Relaxed structures: MgLuIn3Tl3

Biaxial strain was applied to MgLuIn3Tl3 in the (001) plane. Positive strain is tensile. The atoms and the rest of the lattice relaxed, so that the only stress is the imposed one.

MgLuIn3Tl3 (P-4m2), -0.5% biaxial strain in the (001) plane, relaxed in PBEsol (VASP):
{"group": "P-4m2", "cell": {"a": 4.517, "c": 9.64}, "sites": [["In", "1c", 0.5, 0.5, 0.5], ["In", "2g", 0, 0.5, 0.7454], ["Lu", "1d", 0, 0, 0.5], ["Mg", "1a", 0, 0, 0], ["Tl", "1b", 0.5, 0.5, 0], ["Tl", "2g", 0, 0.5, 0.2524]]}

MgLuIn3Tl3 (P-4m2), +0.5% biaxial strain in the (001) plane, relaxed in PBEsol (VASP):
{"group": "P-4m2", "cell": {"a": 4.562, "c": 9.487}, "sites": [["In", "1c", 0.5, 0.5, 0.5], ["In", "2g", 0, 0.5, 0.7456], ["Lu", "1d", 0, 0, 0.5], ["Mg", "1a", 0, 0, 0], ["Tl", "1b", 0.5, 0.5, 0], ["Tl", "2g", 0, 0.5, 0.2517]]}

MgLuIn3Tl3 (P-4m2), +1% biaxial strain in the (001) plane, relaxed in PBEsol (VASP):
{"group": "P-4m2", "cell": {"a": 4.585, "c": 9.41}, "sites": [["In", "1c", 0.5, 0.5, 0.5], ["In", "2g", 0, 0.5, 0.7459], ["Lu", "1d", 0, 0, 0.5], ["Mg", "1a", 0, 0, 0], ["Tl", "1b", 0.5, 0.5, 0], ["Tl", "2g", 0, 0.5, 0.2514]]}

MgLuIn3Tl3 (P-4m2), +1% biaxial strain in the (001) plane, other dimensions held, relaxed in PBEsol (VASP):
{"group": "P-4m2", "cell": {"a": 4.585, "c": 9.572}, "sites": [["In", "1c", 0.5, 0.5, 0.5], ["In", "2g", 0, 0.5, 0.7448], ["Lu", "1d", 0, 0, 0.5], ["Mg", "1a", 0, 0, 0], ["Tl", "1b", 0.5, 0.5, 0], ["Tl", "2g", 0, 0.5, 0.2521]]}
